Relaxed structures: Ga3AlO6

In Ga3AlO6, one Ga atom in 12 (site 2 of 3) was replaced by Si, Cd or Sn. All runs used one cell of 40 atoms, in which the atoms and the lattice relaxed.

Si substituting for Ga (site 2 of 3) in Ga3AlO6 (R3), 1 in 12, relaxed in PBEsol (VASP):
{"group": "R3", "cell": {"a": 9.895, "c": 13.392}, "sites": [["Al", "3a", 0, 0, 0.6513], ["Al", "9b", 0.1651, 0.8306, 0.9842], ["Ga", "3a", 0, 0, 0.1351], ["Ga", "3a", 0, 0, 0.8606], ["Ga", "9b", 0.0024, 0.4991, 0.3552], ["Ga", "9b", 0.0038, 0.4993, 0.8631], ["Ga", "9b", 0.005, 0.5029, 0.1437], ["O", "9b", 0.0142, 0.1743, 0.5842], ["O", "9b", 0.0149, 0.6765, 0.582], ["O", "9b", 0.0195, 0.8303, 0.0815], ["O", "9b", 0.0217, 0.3345, 0.0834], ["O", "9b", 0.1502, 0.0087, 0.2543], ["O", "9b", 0.1524, 0.1476, 0.7476], ["O", "9b", 0.1564, 0.4836, 0.5846], ["O", "9b", 0.1643, 0.1543, 0.4057], ["Si", "3a", 0, 0, 0.3446]]}

Cd substituting for Ga (site 2 of 3) in Ga3AlO6 (R3), 1 in 12, spin-polarized, relaxed in PBEsol (VASP):
{"group": "R3", "cell": {"a": 9.98, "c": 13.406}, "sites": [["Al", "3a", 0, 0, 0.6486], ["Al", "9b", 0.0046, 0.5011, 0.6495], ["Cd", "3a", 0, 0, 0.3658], ["Ga", "3a", 0, 0, 0.1475], ["Ga", "3a", 0, 0, 0.8582], ["Ga", "9b", 0.1649, 0.8306, 0.1941], ["Ga", "9b", 0.1656, 0.8319, 0.6891], ["Ga", "9b", 0.1682, 0.3387, 0.4787], ["O", "9b", 0.0164, 0.1745, 0.5812], ["O", "9b", 0.0168, 0.8393, 0.0793], ["O", "9b", 0.017, 0.6741, 0.5854], ["O", "9b", 0.0178, 0.3371, 0.0777], ["O", "9b", 0.145, 0.6871, 0.0849], ["O", "9b", 0.1476, 0.1473, 0.7465], ["O", "9b", 0.1617, 0.485, 0.5822], ["O", "9b", 0.1673, 0.0102, 0.2447]]}

Sn substituting for Ga (site 2 of 3) in Ga3AlO6 (R3), 1 in 12, relaxed in PBEsol (VASP):
{"group": "R3", "cell": {"a": 10.011, "c": 13.424}, "sites": [["Al", "3a", 0, 0, 0.6486], ["Al", "9b", 0.0077, 0.5037, 0.6492], ["Ga", "3a", 0, 0, 0.1401], ["Ga", "3a", 0, 0, 0.8575], ["Ga", "9b", 0.0006, 0.5021, 0.8606], ["Ga", "9b", 0.0015, 0.5013, 0.3562], ["Ga", "9b", 0.1675, 0.3389, 0.4793], ["O", "9b", 0.0154, 0.1747, 0.5819], ["O", "9b", 0.0168, 0.837, 0.0797], ["O", "9b", 0.0172, 0.675, 0.5845], ["O", "9b", 0.019, 0.3358, 0.0792], ["O", "9b", 0.1482, 0.1466, 0.7465], ["O", "9b", 0.1501, 0.6844, 0.0832], ["O", "9b", 0.1616, 0.4855, 0.5823], ["O", "9b", 0.1634, 0.0104, 0.2484], ["Sn", "3a", 0, 0, 0.3609]]}
